Relaxed structures: SrCaCu2As2

A uniaxial stress strained SrCaCu2As2 along [0001]. Positive strain is tensile. The atoms and the rest of the lattice relaxed, so that the only stress is the imposed one.

SrCaCu2As2 (P-3m1), relaxed in r2SCAN (VASP):
{"group": "P-3m1", "cell": {"a": 4.207, "c": 8.254}, "sites": [["As", "2d", "1/3", "2/3", 0.7389], ["Ca", "1b", 0, 0, 0.5], ["Cu", "2d", "1/3", "2/3", 0.2654], ["Sr", "1a", 0, 0, 0]]}

SrCaCu2As2 (P-3m1), -1.5% uniaxial strain along [0001], relaxed in r2SCAN (VASP):
{"group": "P-3m1", "cell": {"a": 4.217, "c": 8.131}, "sites": [["As", "2d", "1/3", "2/3", 0.7386], ["Ca", "1b", 0, 0, 0.5], ["Cu", "2d", "1/3", "2/3", 0.2661], ["Sr", "1a", 0, 0, 0]]}

SrCaCu2As2 (P-3m1), -1.5% uniaxial strain along [0001], relaxed in PBEsol (Quantum ESPRESSO):
{"group": "P-3m1", "cell": {"a": 4.185, "c": 8.002}, "sites": [["As", "2d", "1/3", "2/3", 0.7383], ["Ca", "1b", 0, 0, 0.5], ["Cu", "2d", "1/3", "2/3", 0.267], ["Sr", "1a", 0, 0, 0]]}

SrCaCu2As2 (P-3m1), -0.75% uniaxial strain along [0001], relaxed in r2SCAN (VASP):
{"group": "P-3m1", "cell": {"a": 4.211, "c": 8.193}, "sites": [["As", "2d", "1/3", "2/3", 0.7387], ["Ca", "1b", 0, 0, 0.5], ["Cu", "2d", "1/3", "2/3", 0.266], ["Sr", "1a", 0, 0, 0]]}

SrCaCu2As2 (P-3m1), -0.75% uniaxial strain along [0001], relaxed in PBEsol (Quantum ESPRESSO):
{"group": "P-3m1", "cell": {"a": 4.179, "c": 8.063}, "sites": [["As", "2d", "1/3", "2/3", 0.7384], ["Ca", "1b", 0, 0, 0.5], ["Cu", "2d", "1/3", "2/3", 0.2665], ["Sr", "1a", 0, 0, 0]]}

SrCaCu2As2 (P-3m1), +0.75% uniaxial strain along [0001], relaxed in r2SCAN (VASP):
{"group": "P-3m1", "cell": {"a": 4.202, "c": 8.317}, "sites": [["As", "2d", "1/3", "2/3", 0.739], ["Ca", "1b", 0, 0, 0.5], ["Cu", "2d", "1/3", "2/3", 0.2645], ["Sr", "1a", 0, 0, 0]]}

SrCaCu2As2 (P-3m1), +0.75% uniaxial strain along [0001], relaxed in PBEsol (Quantum ESPRESSO):
{"group": "P-3m1", "cell": {"a": 4.169, "c": 8.185}, "sites": [["As", "2d", "1/3", "2/3", 0.7387], ["Ca", "1b", 0, 0, 0.5], ["Cu", "2d", "1/3", "2/3", 0.2657], ["Sr", "1a", 0, 0, 0]]}

SrCaCu2As2 (P-3m1), +1.5% uniaxial strain along [0001], relaxed in r2SCAN (VASP):
{"group": "P-3m1", "cell": {"a": 4.197, "c": 8.379}, "sites": [["As", "2d", "1/3", "2/3", 0.739], ["Ca", "1b", 0, 0, 0.5], ["Cu", "2d", "1/3", "2/3", 0.2651], ["Sr", "1a", 0, 0, 0]]}

SrCaCu2As2 (P-3m1), +1.5% uniaxial strain along [0001], relaxed in PBEsol (Quantum ESPRESSO):
{"group": "P-3m1", "cell": {"a": 4.165, "c": 8.246}, "sites": [["As", "2d", "1/3", "2/3", 0.7388], ["Ca", "1b", 0, 0, 0.5], ["Cu", "2d", "1/3", "2/3", 0.2653], ["Sr", "1a", 0, 0, 0]]}

SrCaCu2As2 (P-3m1), +1.5% uniaxial strain along [0001], other dimensions held, relaxed in r2SCAN (VASP):
{"group": "P-3m1", "cell": {"a": 4.207, "c": 8.379}, "sites": [["As", "2d", "1/3", "2/3", 0.7391], ["Ca", "1b", 0, 0, 0.5], ["Cu", "2d", "1/3", "2/3", 0.2646], ["Sr", "1a", 0, 0, 0]]}

SrCaCu2As2 (P-3m1), +1.5% uniaxial strain along [0001], other dimensions held, relaxed in PBEsol (Quantum ESPRESSO):
{"group": "P-3m1", "cell": {"a": 4.174, "c": 8.246}, "sites": [["As", "2d", "1/3", "2/3", 0.7388], ["Ca", "1b", 0, 0, 0.5], ["Cu", "2d", "1/3", "2/3", 0.2655], ["Sr", "1a", 0, 0, 0]]}
